Crystal record: CuGa2Te4 (Aem2)

This crystal was built from CuGa2Te4 (I-42m) by rearranging the Cu and Ga atoms into a pattern of space group Aem2.

Method
The geometry is from r2SCAN (our DFT code, 500 eV cutoff) under symmetry constraints. Single-point runs followed with the hybrid HSE06 (our DFT code). Values from PBEsol (our DFT code) follow a separate relaxation.

Computing times, on virtual CPUs of a shared AMD EPYC server
Method | k-points | One run
r2SCAN (our DFT code) | 5×5×4 | 2.2 min on 2 CPUs
r2SCAN (VASP) | 5×5×4 | not given
PBEsol (our DFT code) | 5×5×4 | 2.1 min on 1 CPU
TM (VASP) | 5×5×4 | not given
r2SCAN+rVV10 (our DFT code) | 5×5×4 | 68 s on 2 CPUs
HSE06 (our DFT code) | 5×5×4 | 5.7 min on 12 CPUs
HISS (our DFT code) | 5×5×4 | 3.5 min on 12 CPUs
One run is the wall time to compute the 14-atom cell from scratch, at fixed geometry with those k-points, plus any analysis of its bands, orbitals and charges, which differs between methods.

HSE06 tends to make a metal's bands too wide and its moments too large, so a GGA is often nearer to measurement. The density of states is a broadened average over interpolated bands, and can be 20% or more from the value at the Fermi level itself.

Properties
Property | r2SCAN | HSE06 | PBEsol
Formation energy (eV/atom) | −0.301 | n/a | −0.198
Volume per atom (Å³) | 29.38 | n/a | 28.04
Density of states within 0.4 eV of E_F (states/eV per atom) | 0.45 | 0.39 | 0.42

It has no band gap in r2SCAN, and the states at the Fermi level are mainly Te p. It has none in HSE06 or HISS either.

Stability
At 0 K, the machine-learned potential MACE-MPA-0 finds no imaginary vibration at the zone centre. In r2SCAN another ordering, of space group Fmm2, lies 6 meV/atom lower.

Structure
The crystal is orthorhombic (Aem2). Its primitive cell in POSCAR format:
CuGa2Te4
1.0
-2.9333 2.9333 5.9046
2.9333 -2.9333 5.9046
5.9372 5.9372 0
Ga Cu Te
4 2 8
Direct
0.0004 0.0004 0.0085
0.5004 0.5004 0.4915
0.5064 0.0064 0.75
0.0064 0.5064 0.75
0.996 0.496 0.25
0.496 0.996 0.25
0.1472 0.612 0.0087
0.6472 0.112 0.4913
0.1221 0.1221 0.2673
0.6158 0.6158 0.7677
0.612 0.1472 0.0087
0.112 0.6472 0.4913
0.6221 0.6221 0.2327
0.1158 0.1158 0.7323